Relaxed structures: KO

In KO, one O atom in 18 (site 1 of 2) was replaced by N or Cl. All runs used one cell of 36 atoms, in which the atoms and the lattice relaxed.

N substituting for O (site 1 of 2) in KO (P-62m), 1 in 18, spin-polarized, relaxed in PBE (GPAW):
{"group": "R3", "cell": {"a": 12.384, "c": 15.455}, "sites": [["K", "9b", 0.0894, 0.8781, 0.6656], ["K", "9b", 0.0897, 0.8776, 0.0006], ["K", "9b", 0.0911, 0.8802, 0.3336], ["K", "9b", 0.1934, 0.4242, 0.8334], ["K", "9b", 0.198, 0.4322, 0.167], ["K", "9b", 0.1982, 0.4326, 0.4994], ["N", "3a", 0, 0, 0.2111], ["O", "3a", 0, 0, 0.1202], ["O", "3a", 0, 0, 0.4524], ["O", "3a", 0, 0, 0.5517], ["O", "3a", 0, 0, 0.7842], ["O", "3a", 0, 0, 0.8836], ["O", "9b", 0, 0.6653, 0.2162], ["O", "9b", 0.0003, 0.6675, 0.45], ["O", "9b", 0.002, 0.3344, 0.7158], ["O", "9b", 0.0023, 0.3346, 0.6173]]}

Cl substituting for O (site 1 of 2) in KO (P-62m), 1 in 18, spin-polarized, relaxed in PBE (GPAW):
{"group": "R3", "cell": {"a": 12.428, "c": 16.301}, "sites": [["Cl", "3a", 0, 0, 0.2866], ["K", "9b", 0.0743, 0.5627, 0.0012], ["K", "9b", 0.092, 0.8819, 0.6718], ["K", "9b", 0.0966, 0.8857, 0.9891], ["K", "9b", 0.1943, 0.4296, 0.1603], ["K", "9b", 0.1968, 0.4314, 0.5035], ["K", "9b", 0.2125, 0.095, 0.157], ["O", "3a", 0, 0, 0.0716], ["O", "3a", 0, 0, 0.4865], ["O", "3a", 0, 0, 0.5752], ["O", "3a", 0, 0, 0.7772], ["O", "3a", 0, 0, 0.8698], ["O", "9b", 0.0014, 0.331, 0.7125], ["O", "9b", 0.0015, 0.6709, 0.2116], ["O", "9b", 0.0024, 0.3248, 0.619], ["O", "9b", 0.0034, 0.6693, 0.4517]]}
